Relaxed structures: RbLiCdS2

One point defect at a time was put into RbLiCdS2: Li vacancy; S vacancy (5-fold site). The perfect cell has 30 atoms. Its lattice was held, and the atoms relaxed.

RbLiCdS2 (C2/m), relaxed in r2SCAN:
{"group": "C2/m", "cell": {"a": 13.267, "b": 4.241, "c": 9.367, "beta": 98.85}, "sites": [["Cd", "4i", 0.0537, 0.5, 0.678], ["Li", "4i", 0.1815, 0, 0.5564], ["Rb", "4i", 0.159, 0, 0.1615], ["S", "4i", 0.1257, 0, 0.8034], ["S", "4i", 0.1329, 0.5, 0.433]]}

RbLiCdS2 (C2/m), relaxed in PBEsol:
{"group": "C2/m", "cell": {"a": 13.106, "b": 4.203, "c": 9.27, "beta": 98.81}, "sites": [["Cd", "4i", 0.0546, 0.5, 0.6786], ["Li", "4i", 0.1803, 0, 0.5572], ["Rb", "4i", 0.1586, 0, 0.1626], ["S", "4i", 0.1265, 0, 0.8054], ["S", "4i", 0.1329, 0.5, 0.432]]}

A neutral Li vacancy in RbLiCdS2 (C2/m), 30-atom cell, relaxed in r2SCAN:
29
Lattice="6.6335 6.3614 -0.0003 -6.6335 6.3614 0.0003 -1.4401 0 9.2558" pbc="T T T"
Rb 1.876 4.238 1.442
Rb 1.876 8.485 1.442
Rb -4.796 6.361 1.681
S -1.975 4.258 1.806
S 4.687 6.361 1.848
S -1.975 8.465 1.806
Cd -1.187 2.154 2.976
Cd -1.179 6.361 2.991
Cd -1.187 10.569 2.976
S 1.118 2.219 3.985
S 1.162 6.361 3.974
S 1.118 10.504 3.985
Li -3.08 4.266 4.127
Li 3.622 6.361 4.11
Li -3.08 8.457 4.127
Li 1.615 4.268 5.147
Li 1.615 8.455 5.147
S -2.548 2.125 5.249
S -2.539 6.361 5.237
S -2.548 10.598 5.249
Cd -0.159 1.991 6.223
Cd -0.159 10.732 6.223
Cd -0.243 6.361 6.265
S 0.531 4.221 7.388
S 0.531 8.502 7.388
Rb -3.362 4.291 7.718
S -6.32 6.361 7.665
Rb -3.362 8.432 7.718
Rb 3.39 6.361 7.791

A neutral Li vacancy in RbLiCdS2 (C2/m), 30-atom cell, relaxed in PBEsol:
29
Lattice="6.5528 6.3043 0.0008 -6.5528 6.3043 -0.0008 -1.4211 0 9.1601" pbc="T T T"
Rb 1.848 4.199 1.442
Rb 1.848 8.409 1.442
Rb -4.743 6.304 1.667
S -1.957 4.219 1.772
S 4.624 6.304 1.81
S -1.957 8.389 1.772
Cd -1.18 2.133 2.94
Cd -1.18 10.476 2.94
Cd -1.177 6.304 2.958
S 1.109 2.187 3.941
S 1.148 6.304 3.925
S 1.109 10.422 3.941
Li -3.023 4.224 4.073
Li 3.593 6.304 4.063
Li -3.023 8.385 4.073
Li 1.579 4.228 5.099
Li 1.579 8.381 5.099
S -2.518 2.107 5.202
S -2.52 6.304 5.193
S -2.518 10.501 5.202
Cd -0.149 1.976 6.166
Cd -0.234 6.304 6.204
Cd -0.149 10.633 6.166
S 0.529 4.183 7.331
S 0.529 8.426 7.331
Rb -3.314 4.248 7.63
S -6.233 6.304 7.593
Rb -3.314 8.361 7.63
Rb 3.359 6.304 7.698

A neutral S vacancy (5-fold site) in RbLiCdS2 (C2/m), 30-atom cell, relaxed in r2SCAN:
29
Lattice="6.6335 6.3614 -0.0003 -6.6335 6.3614 0.0003 -1.4401 0 9.2558" pbc="T T T"
Rb 1.847 4.269 1.464
Rb -4.712 6.361 1.465
Rb 1.847 8.454 1.464
S 4.823 6.361 1.798
S -1.894 4.262 1.893
S -1.894 8.461 1.893
Cd -1.108 2.115 3.003
Cd -1.108 10.608 3.003
Cd -1.274 6.361 3.303
S 1.254 6.361 3.902
S 1.229 2.114 4.047
S 1.229 10.608 4.047
Li -3.008 4.116 4.055
Li 3.634 6.361 4.081
Li -3.008 8.607 4.055
Li 1.59 4.331 5.148
Li -5.197 6.361 5.093
Li 1.59 8.392 5.148
S -2.528 2.097 5.278
S -2.528 10.626 5.278
Cd -0.716 6.361 5.999
Cd -0.222 2.152 6.332
Cd -0.222 10.571 6.332
S 0.384 4.352 7.369
S -5.955 6.361 7.394
S 0.384 8.371 7.369
Rb 3.116 6.361 7.713
Rb -3.287 4.178 7.828
Rb -3.287 8.545 7.828

A neutral S vacancy (5-fold site) in RbLiCdS2 (C2/m), 30-atom cell, relaxed in PBEsol:
29
Lattice="6.5528 6.3043 0.0008 -6.5528 6.3043 -0.0008 -1.4211 0 9.1601" pbc="T T T"
Rb 1.825 4.221 1.459
Rb -4.671 6.304 1.464
Rb 1.825 8.388 1.459
S 4.759 6.304 1.767
S -1.877 4.22 1.854
S -1.877 8.389 1.854
Cd -1.107 2.095 2.975
Cd -1.107 10.513 2.975
Cd -1.256 6.304 3.225
S 1.237 6.304 3.846
S 1.215 2.099 3.999
Li -2.944 4.107 4.033
Li 3.607 6.304 4.035
Li -2.944 8.502 4.033
S 1.215 10.509 3.999
Li -5.1 6.304 5.047
Li 1.551 4.288 5.099
Li 1.551 8.321 5.099
S -2.503 2.078 5.238
S -2.503 10.531 5.238
Cd -0.707 6.304 5.917
Cd -0.206 2.122 6.271
Cd -0.206 10.486 6.271
S 0.357 4.324 7.299
S -5.857 6.304 7.337
S 0.357 8.285 7.299
Rb 3.054 6.304 7.624
Rb -3.227 4.147 7.741
Rb -3.227 8.461 7.741
